Trigonal TlInBiH from first principles

This crystal was derived from CsInBiH (P3m1) by replacing Cs by Tl.

The geometry is from r2SCAN+rVV10 (VASP, 520 eV cutoff) under symmetry constraints. Single-point runs followed with the hybrid HSE06 (VASP). Values from rev-vdW-DF2 (Quantum ESPRESSO) follow a separate relaxation.

Computing times, on virtual CPUs of a shared AMD EPYC server
Method | k-points | One run
r2SCAN+rVV10 (VASP) | 7×7×4 | not given
rev-vdW-DF2 (Quantum ESPRESSO) | 7×7×4 | not given
r2SCAN (GPAW) | 7×7×4 | 2.2 min on 2 CPUs
TASK (GPAW) | 7×7×4 | 75 s on 2 CPUs
HSE06 (VASP) | 4×4×3 | not given
RPA@r2SCAN (VASP) | n/a | not given
One run is the wall time to compute the 4-atom cell from scratch, at fixed geometry with those k-points, plus any analysis of its bands, orbitals and charges, which differs between methods. The RPA's time for a cell covers about twenty starts of its program, on the primitive cell and several k-meshes, which count as one run.

The cell's proportions changed by 22% as it relaxed. Spin-orbit coupling is left out of the properties listed below, though the crystal holds Bi and Tl.

data_TlInBiH
_symmetry_space_group_name_H-M 'P3m1'
_symmetry_Int_Tables_number 156
_cell_length_a 4.726
_cell_length_b 4.726
_cell_length_c 5.385
_cell_angle_alpha 90
_cell_angle_beta 90
_cell_angle_gamma 120
loop_
_atom_site_label
_atom_site_fract_x
_atom_site_fract_y
_atom_site_fract_z
H1 0.3333 0.6667 0.0782
In1 0.3333 0.6667 0.4164
Tl1 0 0 0.0193
Bi1 0.6667 0.3333 0.6214

At 0 K, rev-vdW-DF2 finds no imaginary vibration at the zone centre. In r2SCAN+rVV10 it is unstable against its elements. The RPA's numerical error is about 5 meV per atom in a crystal with a clear gap and 15 in one without, or at times three times that, so it doesn't resolve smaller differences. In RPA@r2SCAN (VASP), at the r2SCAN+rVV10 geometry, this crystal's formation energy from the elements is 0.107 eV/atom.

Property | Method and value
Band gap (eV) | r2SCAN+rVV10 gives 0.37, HSE06 gives 0.46, rev-vdW-DF2 gives 0.17
Formation energy (eV/atom) | r2SCAN+rVV10 gives 0.071, rev-vdW-DF2 gives 0.122
Volume per atom (Å³) | r2SCAN+rVV10 gives 26.04, rev-vdW-DF2 gives 26.50
Bulk modulus (GPa) | r2SCAN+rVV10 gives 29, rev-vdW-DF2 gives 25

In r2SCAN+rVV10 the gap is indirect. TASK in the program GPAW disagrees on the band gap, giving 0.80 eV. LDA in the program GPAW disagrees on the volume per atom, giving 23.84 Å³.